Relaxed structures: In2AlP2As

Films of In2AlP2As with (100) faces were cut to different thicknesses. Each has the bulk's composition, and bare surfaces. Indices refer to the conventional cell of the ordered crystal (Imm2). The in-plane lattice was held at the bulk's, and all atoms relaxed.

The (100) surface of In2AlP2As (Imm2), 4.2 Å film, relaxed in PBE (VASP):
12
Lattice="5.8816 0 0 0 12.423 0 0 0 15.0792" pbc="T T F"
As 1.537 0 6.088
P 1.77 4.294 6.365
P 1.77 8.129 6.365
In 2.723 2.081 7.194
In 2.723 10.342 7.194
Al 2.709 6.211 7.333
Al 5.65 0 7.746
In 5.664 4.131 7.886
In 5.664 8.292 7.886
P 4.711 1.918 8.714
P 4.711 10.505 8.714
As 4.478 6.211 8.991

The (100) surface of In2AlP2As (Imm2), 6.2 Å film, relaxed in PBE (VASP):
18
Lattice="5.8816 0 0 0 12.423 0 0 0 17.1585" pbc="T T F"
As 1.299 0 6.288
P 1.527 4.269 6.273
P 1.527 8.153 6.273
In 2.768 2.126 6.843
In 2.768 10.297 6.843
Al 2.654 6.211 6.906
Al 0.205 0 8.579
P 4.694 1.98 8.579
In 0.278 4.129 8.579
As 4.465 6.211 8.579
In 0.278 8.294 8.579
P 4.694 10.443 8.579
In 2.768 2.126 10.315
Al 2.654 6.211 10.252
In 2.768 10.297 10.315
As 1.299 0 10.871
P 1.527 4.269 10.886
P 1.527 8.153 10.886
